Relaxed structures: Co4Ni

In Co4Ni, every Ni atom was replaced by Pd or Pt. Each began in the structure of Co4Ni, and the atoms and the lattice relaxed within its symmetry.

Co4Ni (Immm), spin-polarized, relaxed in GAM (VASP):
{"group": "Immm", "cell": {"a": 2.492, "b": 3.564, "c": 12.481}, "sites": [["Co", "4i", 0, 0, 0.1998], ["Co", "4i", 0, 0, 0.3991], ["Ni", "2a", 0, 0, 0]]}

Co4Ni (Immm), spin-polarized, relaxed in r2SCAN+rVV10 (our DFT code):
{"group": "Immm", "cell": {"a": 2.459, "b": 3.497, "c": 12.34}, "sites": [["Co", "4i", 0, 0, 0.1997], ["Co", "4i", 0, 0, 0.3989], ["Ni", "2a", 0, 0, 0]]}

Co4Ni (Immm), spin-polarized, relaxed in HSEsol (our DFT code):
{"group": "Immm", "cell": {"a": 2.479, "b": 3.533, "c": 12.676}, "sites": [["Co", "4i", 0, 0, 0.1999], ["Co", "4i", 0, 0, 0.4015], ["Ni", "2a", 0, 0, 0]]}

Co4Pd (Immm), spin-polarized, relaxed in r2SCAN (our DFT code):
{"group": "Immm", "cell": {"a": 2.621, "b": 3.426, "c": 13.112}, "sites": [["Co", "4i", 0, 0, 0.2026], ["Co", "4i", 0, 0, 0.3869], ["Pd", "2a", 0, 0, 0]]}

Co4Pd (Immm), spin-polarized, relaxed in GAM (VASP):
{"group": "Immm", "cell": {"a": 2.623, "b": 3.548, "c": 13.124}, "sites": [["Co", "4i", 0, 0, 0.2025], ["Co", "4i", 0, 0, 0.3885], ["Pd", "2a", 0, 0, 0]]}

Co4Pt (Immm), spin-polarized, relaxed in PBEsol (our DFT code):
{"group": "Immm", "cell": {"a": 2.573, "b": 3.495, "c": 12.784}, "sites": [["Co", "4i", 0, 0, 0.2034], ["Co", "4i", 0, 0, 0.3888], ["Pt", "2a", 0, 0, 0]]}

Co4Pt (Immm), spin-polarized, relaxed in GAM (VASP):
{"group": "Immm", "cell": {"a": 2.633, "b": 3.55, "c": 13.062}, "sites": [["Co", "4i", 0, 0, 0.2026], ["Co", "4i", 0, 0, 0.3901], ["Pt", "2a", 0, 0, 0]]}

Co4Pt (Immm), spin-polarized, relaxed in r2SCAN+rVV10 (our DFT code):
{"group": "Immm", "cell": {"a": 2.612, "b": 3.466, "c": 12.971}, "sites": [["Co", "4i", 0, 0, 0.2033], ["Co", "4i", 0, 0, 0.3879], ["Pt", "2a", 0, 0, 0]]}

Co4Pt (Immm), held on the lattice of Co4Ni, spin-polarized, relaxed in r2SCAN (our DFT code):
{"group": "Immm", "cell": {"a": 2.469, "b": 3.506, "c": 12.389}, "sites": [["Co", "4i", 0, 0, 0.2038], ["Co", "4i", 0, 0, 0.3893], ["Pt", "2a", 0, 0, 0]]}

Co4Pt (Immm), held on the lattice of Co4Ni, spin-polarized, relaxed in PBEsol (our DFT code):
{"group": "Immm", "cell": {"a": 2.443, "b": 3.486, "c": 12.222}, "sites": [["Co", "4i", 0, 0, 0.2038], ["Co", "4i", 0, 0, 0.3903], ["Pt", "2a", 0, 0, 0]]}

Co4Pt (Immm), held on the lattice of Co4Ni, spin-polarized, relaxed in GAM (VASP):
{"group": "Immm", "cell": {"a": 2.492, "b": 3.564, "c": 12.48}, "sites": [["Co", "4i", 0, 0, 0.2032], ["Co", "4i", 0, 0, 0.3914], ["Pt", "2a", 0, 0, 0]]}

Co4Pt (Immm), held on the lattice of Co4Ni, spin-polarized, relaxed in HSE06 (our DFT code):
{"group": "Immm", "cell": {"a": 2.535, "b": 3.539, "c": 13.103}, "sites": [["Co", "4i", 0, 0, 0.2031], ["Co", "4i", 0, 0, 0.3921], ["Pt", "2a", 0, 0, 0]]}
